Relaxed structures: MgZnGe4O10

One point defect at a time was put into MgZnGe4O10: O vacancy (site 6 of 6); Ge vacancy (site 2 of 2); Zn-on-Ge antisite (site 2 of 2). The perfect cell has 48 atoms. Its lattice was held, and the atoms relaxed.

MgZnGe4O10 (Amm2), relaxed in r2SCAN:
{"group": "Amm2", "cell": {"a": 9.772, "b": 3.584, "c": 9.704}, "sites": [["Ge", "4c", 0.1846, 0, 0.1296], ["Ge", "4c", 0.3125, 0, 0.8701], ["Mg", "2a", 0, 0, 0.8069], ["O", "2a", 0, 0, 0.2068], ["O", "2b", 0.5, 0, 0.7944], ["O", "4c", 0.1379, 0, 0.9505], ["O", "4c", 0.1941, 0, 0.6874], ["O", "4c", 0.3007, 0, 0.3139], ["O", "4c", 0.3591, 0, 0.0498], ["Zn", "2b", 0.5, 0, 0.1893]]}

A neutral O vacancy (site 6 of 6) in MgZnGe4O10 (Amm2), 48-atom cell, relaxed in r2SCAN:
47
Lattice="5.3755 4.8522 0 -5.3755 4.8522 0 0 0 9.7723" pbc="T T T"
Ge 1.735 5.963 0.309
O 1.857 1.733 0.462
Ge -0.01 1.264 0.593
O -1.977 1.791 0.597
Ge -1.714 6.016 0.731
O 2.039 4.3 0.958
O 0.082 9.212 0.985
O -2.048 4.281 1.145
O 0.175 6.312 1.105
O -0.019 1.929 2.313
Mg 1.727 2.968 2.346
Mg -0.112 7.855 2.363
O -1.871 6.896 2.456
Mg -1.716 3.027 2.574
O 1.384 4.365 3.633
O 0.036 9.179 3.716
O -1.756 4.528 3.823
Ge 1.731 6.171 3.943
Ge 0.032 1.163 4.17
O 1.646 1.92 4.306
Ge -1.865 6.248 4.322
O -1.404 2.152 4.413
O -0.056 6.746 4.442
O 3.464 3.139 5.22
Ge 1.725 3.742 5.304
O -3.512 3.177 5.5
Ge -1.729 3.702 5.518
Ge 0.041 8.413 5.469
O 2.105 5.458 5.657
O -0.002 0.471 5.887
O 0.083 3.536 5.974
O -1.975 5.435 5.989
Zn 1.845 6.655 7.142
Zn 0.046 1.899 7.213
O -0.087 7.731 7.221
Zn -1.736 6.582 7.448
O 1.912 2.663 7.526
O -1.806 2.809 7.474
O 1.656 5.163 8.496
O -0.151 0.554 8.624
O -1.53 5.23 8.82
Ge -0.007 8.541 8.994
Ge 1.832 3.382 9.152
Ge -1.822 3.487 9.216
O 1.621 7.76 9.157
O -1.555 7.706 9.385
O -0.03 2.988 9.499

A neutral O vacancy (site 6 of 6) in MgZnGe4O10 (Amm2), 48-atom cell, relaxed in PBE:
47
Lattice="5.4663 4.9212 0 -5.4663 4.9212 0 0 0 9.9075" pbc="T T T"
Ge 1.762 6.05 0.324
O 1.894 1.768 0.472
Ge 0.006 1.277 0.605
O -2.032 1.837 0.643
Ge -1.733 6.107 0.733
O 2.076 4.358 0.972
O 0.094 9.341 1.003
O -2.085 4.355 1.16
O 0.195 6.413 1.153
O -0.007 1.971 2.335
Mg 1.766 3.006 2.376
Mg -0.136 7.978 2.4
O -1.901 7.003 2.482
Mg -1.703 3.089 2.586
O 1.418 4.428 3.671
O 0.043 9.313 3.769
O -1.777 4.591 3.873
Ge 1.774 6.269 4.01
Ge 0.032 1.179 4.23
O 1.672 1.943 4.341
O -1.447 2.167 4.432
Ge -1.894 6.339 4.383
O -0.068 6.869 4.486
O 3.502 3.175 5.295
Ge 1.742 3.794 5.354
Ge 0.045 8.535 5.545
Ge -1.757 3.757 5.58
O 1.904 8.121 5.575
O 2.111 5.526 5.749
O -0.004 0.482 5.965
O 0.079 3.541 6.046
O -2.001 5.51 6.071
Zn 0.045 1.918 7.324
Zn 1.884 6.748 7.251
O -0.098 7.837 7.312
O -1.831 2.836 7.589
Zn -1.777 6.678 7.552
O 1.934 2.691 7.65
O 1.673 5.242 8.626
O -0.165 0.559 8.753
O -1.542 5.305 8.941
Ge -0.005 8.661 9.124
Ge 1.85 3.436 9.284
Ge -1.853 3.54 9.348
O 1.644 7.868 9.264
O -1.568 7.806 9.514
O -0.039 3.02 9.644

A neutral Ge vacancy (site 2 of 2) in MgZnGe4O10 (Amm2), 48-atom cell, spin-polarized, relaxed in r2SCAN:
47
Lattice="5.3755 4.8522 0 -5.3755 4.8522 0 0 0 9.7723" pbc="T T T"
O -1.764 1.655 0.139
Ge 1.794 6.165 0.52
O -0.174 6.652 0.477
Ge 0.029 1.194 0.585
O 1.876 1.718 0.66
Ge -1.825 5.893 0.799
O 1.886 4.39 0.956
O -0.143 9.146 1.039
O -1.733 4.169 1.172
O 1.844 6.906 2.109
O -0.108 1.926 2.319
Mg 1.729 2.991 2.348
Mg 0.09 7.691 2.433
O -1.814 6.846 2.521
Mg -1.909 2.943 2.688
O 0.173 9.187 3.683
O 1.381 4.263 3.933
O -1.931 4.534 3.904
Ge -0.019 1.177 4.144
Ge -1.749 6.279 4.336
O 1.561 2.055 4.385
O -1.448 2.165 4.519
O 0.007 6.716 4.456
O -1.842 8.004 5.204
Ge 0.062 8.34 5.376
Ge -1.809 3.703 5.579
Ge 1.85 3.692 5.647
O -0.038 0.404 5.845
O 0.055 4.031 5.818
O 1.825 8.055 5.755
O -2.079 5.508 6.029
O 2.58 5.169 6.402
Zn 1.748 6.722 7.179
Zn -0.059 1.633 7.275
O 1.683 2.744 7.279
O -1.609 2.867 7.337
O -0.098 7.589 7.292
Zn -1.838 6.622 7.504
O 1.472 5.335 8.546
O 0.252 0.395 8.669
O -1.846 5.204 8.807
O 3.505 3.171 8.928
Ge 1.742 3.633 9.038
Ge -0.039 8.38 9.135
Ge -1.746 3.431 9.172
O 1.751 7.812 9.162
O 0.088 2.965 9.355

A neutral Ge vacancy (site 2 of 2) in MgZnGe4O10 (Amm2), 48-atom cell, spin-polarized, relaxed in PBE:
47
Lattice="5.4663 4.9212 0 -5.4663 4.9212 0 0 0 9.9075" pbc="T T T"
O -1.809 1.698 0.151
Ge 1.82 6.254 0.539
O -0.175 6.763 0.502
Ge 0.016 1.238 0.579
O 1.922 1.818 0.612
Ge -1.856 5.995 0.79
O 1.929 4.458 0.999
O -0.12 9.299 1.048
O -1.81 4.248 1.183
O 1.863 7.023 2.14
O -0.096 1.974 2.331
Mg 1.757 3.03 2.402
O -1.859 6.948 2.539
Mg 0.072 7.8 2.457
Mg -1.938 2.981 2.702
O 0.121 9.302 3.733
O -1.96 4.578 3.946
O 1.45 4.277 4.034
Ge -0.013 1.181 4.191
O 1.619 2.012 4.401
Ge -1.819 6.355 4.392
O -1.472 2.175 4.541
O -0.035 6.821 4.492
O -1.895 8.101 5.326
Ge 0.052 8.45 5.457
Ge -1.82 3.74 5.644
Ge 1.894 3.817 5.799
O 1.863 8.127 5.801
O -0.01 0.415 5.922
O 0.062 4.02 5.888
O -2.109 5.56 6.107
O 2.647 5.268 6.548
Zn 1.767 6.802 7.29
Zn -0.053 1.678 7.359
O 1.72 2.772 7.419
O -1.649 2.895 7.44
O -0.076 7.701 7.372
Zn -1.852 6.719 7.584
O 1.478 5.386 8.703
O 0.252 0.429 8.783
O -1.866 5.29 8.922
O -1.87 8.15 9.034
Ge 1.791 3.643 9.214
Ge -1.785 3.495 9.296
O 1.77 7.915 9.267
Ge -0.032 8.528 9.256
O 0.07 3.023 9.505

A neutral Zn-on-Ge antisite (site 2 of 2) in MgZnGe4O10 (Amm2), 48-atom cell, spin-polarized, relaxed in r2SCAN:
48
Lattice="5.3755 4.8522 0 -5.3755 4.8522 0 0 0 9.7723" pbc="T T T"
O 1.792 1.81 0.449
O -1.846 1.827 0.496
O 0.054 6.679 0.496
Ge -0.026 1.297 0.585
Ge -1.766 6.149 0.585
Ge 1.792 6.052 0.718
O -1.861 4.4 1.039
O 0.069 9.252 1.039
O 1.792 4.331 1.175
O -0.015 1.989 2.353
Mg -1.796 2.961 2.39
O -1.777 6.841 2.353
O 1.792 6.893 2.364
Mg 0.004 7.813 2.39
Mg 1.792 2.948 2.521
O -1.611 4.32 3.74
O -0.181 9.173 3.74
O 1.792 4.269 4.002
O 1.792 1.68 4.147
Ge 0.035 1.163 4.161
Ge -1.827 6.016 4.161
Zn 1.792 6.171 4.248
O -1.598 1.912 4.405
O -0.194 6.764 4.405
O 1.792 7.954 5.341
Ge -1.771 3.525 5.457
Ge -0.021 8.377 5.457
O 0.1 3.14 5.658
O -1.892 7.992 5.658
Ge 1.792 3.749 5.751
O 0.118 0.436 5.89
O -1.91 5.288 5.89
O 1.792 5.459 6.119
Zn -0.004 1.799 7.239
Zn -1.788 6.651 7.239
O -1.771 2.828 7.32
O -0.021 7.68 7.32
O 1.792 2.813 7.472
Zn 1.792 6.75 7.47
O -0.096 0.515 8.649
O -1.696 5.367 8.649
O 1.792 5.284 8.765
Ge -1.788 3.619 9.121
O 1.792 8 9.079
Ge -0.004 8.471 9.121
Ge 1.792 3.524 9.239
O -0.03 3.063 9.335
O -1.762 7.915 9.335

A neutral Zn-on-Ge antisite (site 2 of 2) in MgZnGe4O10 (Amm2), 48-atom cell, spin-polarized, relaxed in PBE:
48
Lattice="5.4663 4.9212 0 -5.4663 4.9212 0 0 0 9.9075" pbc="T T T"
O -1.875 1.867 0.511
O 1.822 1.851 0.47
O 0.053 6.788 0.511
Ge -0.025 1.315 0.598
Ge -1.797 6.236 0.598
Ge 1.822 6.145 0.728
O -1.897 4.462 1.057
O 0.075 9.383 1.057
O 1.822 4.4 1.195
O -0.019 2.032 2.383
Mg -1.825 3.006 2.427
O -1.803 6.953 2.383
O 1.822 7.007 2.395
Mg 0.003 7.927 2.427
Mg 1.822 2.986 2.55
O -1.637 4.387 3.793
O -0.185 9.308 3.793
O 1.822 4.324 4.051
Ge 0.038 1.184 4.228
O 1.822 1.704 4.178
Ge -1.86 6.105 4.228
Zn 1.822 6.252 4.302
O -1.627 1.947 4.452
O -0.195 6.869 4.452
O 1.822 8.056 5.412
Ge -1.799 3.577 5.527
Ge -0.023 8.498 5.527
O 0.112 3.156 5.726
O -1.934 8.077 5.726
Ge 1.822 3.806 5.824
O 0.12 0.441 5.972
O -1.942 5.362 5.972
O 1.822 5.533 6.199
Zn -0.003 1.822 7.347
Zn -1.819 6.743 7.347
O -1.799 2.861 7.416
O -0.023 7.782 7.416
O 1.822 2.852 7.579
Zn 1.822 6.838 7.567
O -0.094 0.521 8.777
O -1.728 5.442 8.777
O 1.822 5.364 8.896
O 1.822 8.089 9.204
Ge -1.818 3.67 9.255
Ge -0.004 8.591 9.255
Ge 1.822 3.58 9.371
O -0.031 3.098 9.461
O -1.792 8.019 9.461
